Relaxed structures: MgY2Se3

Films of MgY2Se3 were cut with (001), (100) or (110) faces. Each has the bulk's composition, and bare surfaces. Indices refer to the conventional cell of the ordered crystal (I4/mmm). The in-plane lattice was held at the bulk's, and all atoms relaxed.

MgY2Se3 (I4/mmm), relaxed in PBEsol:
{"group": "I4/mmm", "cell": {"a": 3.952, "c": 17.131}, "sites": [["Mg", "2a", 0, 0, 0], ["Se", "2b", 0, 0, 0.5], ["Se", "4e", 0, 0, 0.1565], ["Y", "4e", 0, 0, 0.3245]]}

The (001) surface of MgY2Se3 (I4/mmm), 8.6 Å film, relaxed in r2SCAN:
6
Lattice="3.9922 0 0 0 3.9922 0 0 0 19.0145" pbc="T T F"
Se 1.996 1.996 6.499
Y 0 0 6.748
Se 0 0 9.507
Mg 1.996 1.996 9.507
Y 0 0 12.267
Se 1.996 1.996 12.515

The (001) surface of MgY2Se3 (I4/mmm), 8.6 Å film, relaxed in PBEsol:
6
Lattice="3.9519 0 0 0 3.9519 0 0 0 19.0145" pbc="T T F"
Se 1.976 1.976 6.495
Y 0 0 6.779
Se 0 0 9.507
Mg 1.976 1.976 9.507
Y 0 0 12.236
Se 1.976 1.976 12.519

The (100) surface of MgY2Se3 (I4/mmm), 7.9 Å film, relaxed in r2SCAN:
24
Lattice="17.3032 0 0 0 3.9922 0 0 0 18.9279" pbc="T T F"
Se 0 1.996 6.31
Se 5.982 1.996 6.371
Se 11.321 1.996 6.371
Y 3.002 1.996 6.512
Y 14.301 1.996 6.512
Mg 8.652 1.996 7.031
Mg 0 0 7.999
Y 5.675 0 8.413
Y 11.629 0 8.413
Se 2.766 0 8.483
Se 14.537 0 8.483
Se 8.652 0 8.683
Se 0 1.996 10.245
Se 5.886 1.996 10.445
Se 11.417 1.996 10.445
Y 2.977 1.996 10.515
Y 14.326 1.996 10.515
Mg 8.652 1.996 10.929
Mg 0 0 11.897
Y 5.649 0 12.416
Y 11.654 0 12.416
Se 2.669 0 12.557
Se 8.652 0 12.618
Se 14.634 0 12.557

The (100) surface of MgY2Se3 (I4/mmm), 7.9 Å film, relaxed in PBEsol:
24
Lattice="17.1307 0 0 0 3.9519 0 0 0 18.9279" pbc="T T F"
Se 0 1.976 6.329
Se 5.871 1.976 6.361
Se 11.26 1.976 6.361
Y 2.965 1.976 6.627
Y 14.165 1.976 6.627
Mg 8.565 1.976 7.021
Mg 0 0 8.046
Y 5.598 0 8.404
Y 11.533 0 8.404
Se 2.724 0 8.532
Se 14.407 0 8.532
Se 8.565 0 8.686
Se 0 1.976 10.242
Se 5.842 1.976 10.396
Se 11.289 1.976 10.396
Y 2.967 1.976 10.524
Y 14.163 1.976 10.524
Mg 8.565 1.976 10.882
Mg 0 0 11.907
Y 5.6 0 12.301
Y 11.531 0 12.301
Se 2.694 0 12.567
Se 8.565 0 12.598
Se 14.436 0 12.567

The (110) surface of MgY2Se3 (I4/mmm), 11.2 Å film, relaxed in r2SCAN:
24
Lattice="5.6458 0 0 -2.8229 8.6516 0 0 0 21.3833" pbc="T T F"
Se 2.823 2.704 6.144
Se 0 5.947 6.144
Se 0 0 6.532
Mg 2.823 0 6.711
Y 0 3.033 6.675
Y 2.823 5.619 6.675
Y 2.823 3.053 9.104
Y 0 5.599 9.104
Mg 0 0 9.23
Se 2.823 0 9.316
Se 0 2.696 9.413
Se 2.823 5.955 9.413
Se 2.823 2.696 11.97
Se 0 5.955 11.97
Se 0 0 12.068
Mg 2.823 0 12.153
Y 0 3.053 12.28
Y 2.823 5.599 12.28
Mg 0 0 14.673
Y 2.823 3.033 14.708
Y 0 5.619 14.708
Se 2.823 0 14.851
Se 0 2.704 15.239
Se 2.823 5.947 15.239

The (110) surface of MgY2Se3 (I4/mmm), 11.2 Å film, relaxed in PBEsol:
24
Lattice="5.5888 0 0 -2.7944 8.5654 0 0 0 21.3833" pbc="T T F"
Se 2.794 2.72 6.251
Se 0 5.845 6.251
Se 0 0 6.503
Y 0 2.96 6.714
Y 2.794 5.606 6.714
Mg 2.794 0 6.771
Mg 0 0 9.202
Y 2.794 2.995 9.202
Y 0 5.571 9.202
Se 2.794 0 9.368
Se 0 2.687 9.394
Se 2.794 5.878 9.394
Se 0 0 12.015
Se 2.794 2.687 11.989
Se 0 5.878 11.989
Mg 2.794 0 12.181
Y 0 2.995 12.181
Y 2.794 5.571 12.181
Mg 0 0 14.612
Y 2.794 2.96 14.67
Y 0 5.606 14.67
Se 2.794 0 14.881
Se 0 2.72 15.133
Se 2.794 5.845 15.133
